Relaxed structures: ScPO4

Biaxial strain was applied to ScPO4 in the (001) plane. Positive strain is tensile. The atoms and the rest of the lattice relaxed, so that the only stress is the imposed one.

ScPO4 (I41/amd), relaxed in PBE (VASP):
{"group": "I4_1/amd", "origin": 2, "cell": {"a": 6.67, "c": 5.83}, "sites": [["O", "16h", 0, 0.0707, 0.7056], ["P", "4a", 0, 0.25, 0.875], ["Sc", "4b", 0, 0.25, 0.375]]}

ScPO4 (I41/amd), -1% biaxial strain in the (001) plane, relaxed in PBE (VASP):
{"group": "I4_1/amd", "origin": 2, "cell": {"a": 6.603, "c": 5.866}, "sites": [["O", "16h", 0, 0.0693, 0.7065], ["P", "4a", 0, 0.25, 0.875], ["Sc", "4b", 0, 0.25, 0.375]]}

ScPO4 (I41/amd), +1% biaxial strain in the (001) plane, relaxed in PBE (VASP):
{"group": "I4_1/amd", "origin": 2, "cell": {"a": 6.736, "c": 5.797}, "sites": [["O", "16h", 0, 0.0721, 0.7047], ["P", "4a", 0, 0.25, 0.875], ["Sc", "4b", 0, 0.25, 0.375]]}

ScPO4 (I41/amd), +2% biaxial strain in the (001) plane, relaxed in PBE (VASP):
{"group": "I4_1/amd", "origin": 2, "cell": {"a": 6.803, "c": 5.767}, "sites": [["O", "16h", 0, 0.0735, 0.7038], ["P", "4a", 0, 0.25, 0.875], ["Sc", "4b", 0, 0.25, 0.375]]}

ScPO4 (I41/amd), +2% biaxial strain in the (001) plane, other dimensions held, relaxed in PBE (VASP):
{"group": "I4_1/amd", "origin": 2, "cell": {"a": 6.803, "c": 5.83}, "sites": [["O", "16h", 0, 0.0736, 0.7045], ["P", "4a", 0, 0.25, 0.875], ["Sc", "4b", 0, 0.25, 0.375]]}
